Computed properties of GaB2Al3N6 (P31m)

This crystal was built from GaAlN2 (P3m1; itself made from AlN by substitution) by replacing 66.7% of the Ga by B in an ordered pattern.

How was it computed?
Quantum ESPRESSO relaxed the cell in PBEsol, with GBRV 1.5 ultrasoft PBEsol pseudopotentials, cutoffs of 50 Ry for the orbitals and 400 Ry for the density, and Gaussian smearing of 0.02 eV. That geometry also served for the hybrid PBE0@PBE (GPAW). A copy was also relaxed with the machine-learned potential PET-MAD-S 1.6.

Computing times, on virtual CPUs of a shared server
Method | k-points | One run
PBEsol (Quantum ESPRESSO) | 5×5×5 | 2.4 min on 1 CPU
r2SCAN (VASP) | 5×5×5 | not given
PBE0@PBE (GPAW) | 3×3×3 | not given
PET-MAD-S 1.6 | n/a | under 1 s on 1 CPU
One run is the wall time to compute the 12-atom cell from scratch, at fixed geometry with those k-points, plus any analysis of its bands, orbitals and charges, which differs between methods.

Where are the atoms?
The crystal is trigonal (P31m). Its primitive cell in extended XYZ format, in Å:
12
Lattice="0 0 -4.7687 4.4117 2.5471 0 4.4117 -2.5471 0" pbc="T T T"
N 0.237 -0.137 -0.499
N 2.941 0.274 -0.499
N 5.645 -0.137 -0.499
N 1.471 0.849 -3.166
N 4.412 0.849 -3.166
N 2.941 -1.698 -2.832
Al 0.064 -0.037 -2.393
Al 2.941 0.074 -2.393
Al 5.819 -0.037 -2.393
B 1.471 0.849 -4.714
B 4.412 0.849 -4.714
Ga 2.941 -1.698 -0.009

What is known of its stability?
At 0 K, PBEsol finds no imaginary vibration at the zone centre. Its PBEsol energy of mixing from GaAlN2 and BAlN2 in the P3m1 structure is −46 meV/atom.

What does the calculation predict?
Property | PBEsol | PBE0@PBE | PET-MAD-S 1.6
Band gap (eV) | 3.83 | 5.97 | n/a
Formation energy (eV/atom) | −1.100 | n/a | −1.167
Volume per atom (Å³) | 8.93 | n/a | 8.90
Bulk modulus (GPa) | n/a | n/a | 250

In PBEsol the gap is direct in this ordered cell; the valence edge is mainly N p; the conduction edge is mainly N s and Ga s.